Relaxed structures: InRuGa

In InRuGa, a fraction x of the Ru atoms was replaced by Fe. Every composition used one cell of 12 atoms with 4 of these sites, and the atoms and the lattice relaxed.

InRuGa (Cmcm), relaxed in PBEsol (VASP):
{"group": "Cmcm", "cell": {"a": 4.569, "b": 9.054, "c": 4.689}, "sites": [["Ga", "4c", 0, 0.397, 0.75], ["In", "4c", 0, 0.0865, 0.75], ["Ru", "4c", 0, 0.2445, 0.25]]}

In2FeRuGa2 (Amm2), spin-polarized, relaxed in PBEsol (VASP):
{"group": "Amm2", "cell": {"a": 4.646, "b": 4.362, "c": 9.533}, "sites": [["Fe", "2a", 0, 0, 0.2313], ["Ga", "2a", 0, 0, 0.6197], ["Ga", "2b", 0.5, 0, 0.3842], ["In", "2a", 0, 0, 0.9125], ["In", "2b", 0.5, 0, 0.0882], ["Ru", "2b", 0.5, 0, 0.7641]]}

InFeGa (Cmcm), spin-polarized, relaxed in PBEsol (VASP):
{"group": "Cmcm", "cell": {"a": 4.041, "b": 12.141, "c": 4.081}, "sites": [["Fe", "4c", 0, 0.2586, 0.25], ["Ga", "4c", 0, 0.351, 0.75], ["In", "4c", 0, 0.0959, 0.75]]}
